In3Ga3Al2P8 (P3m1)

This crystal was modelled from In3Ga3Al2N8 (P3m1; itself made from GaN by substitution) by replacing N by P.

Structure relaxed by PBE in the program VASP. Also run on that structure: the hybrid HSE06@PBE (GPAW). Relaxed separately: the machine-learned potential PET-OMat-S.

Computing times, on virtual CPUs of a shared server
Method | k-points | One run
PBE (VASP) | 7×7×1 | not given
HSE06@PBE (GPAW) | 4×4×1 | 2.1 min on 6 CPUs
PET-OMat-S | n/a | under 1 s on 1 CPU
One run is the wall time to compute the 16-atom cell from scratch, at fixed geometry with those k-points, plus any analysis of its bands, orbitals and charges, which differs between methods.

The formation energy's elemental references include orthorhombic P.

The crystal is trigonal (P3m1). Its primitive cell in POSCAR format:
In3Ga3Al2P8
1.0
2.0002 -3.4644 0
2.0002 3.4644 0
0 0 26.4166
P Al Ga In
8 2 3 3
Direct
0.3333 0.6667 0.2101
0.6667 0.3333 0.0909
0.3333 0.6667 0.4791
0.6667 0.3333 0.3441
0.3333 0.6667 0.7181
0.6667 0.3333 0.5978
0.3333 0.6667 0.9711
0.6667 0.3333 0.8361
0.6667 0.3333 0.5072
0.6667 0.3333 0.7461
0.3333 0.6667 0.1198
0.3333 0.6667 0.6272
0.6667 0.3333 0.0001
0.6667 0.3333 0.2472
0.3333 0.6667 0.3815
0.3333 0.6667 0.8736

Property | Method and value
Band gap (eV) | PBE gives 0.81, HSE06@PBE gives 1.54
Formation energy (eV/atom) | PBE gives −0.363, PET-OMat-S gives −0.367
Volume per atom (Å³) | PBE gives 22.88, PET-OMat-S gives 22.90
Bulk modulus (GPa) | PET-OMat-S gives 69
Harmonic-mean electron mass (m_e) | PBE gives 0.121
Harmonic-mean hole mass (m_e) | PBE gives 0.29

In PBE the gap is direct; the valence edge is mainly P p; the conduction edge is mainly Ga s and P s.

At 0 K, PET-OMat-S finds no imaginary vibration in a supercell of 64 atoms.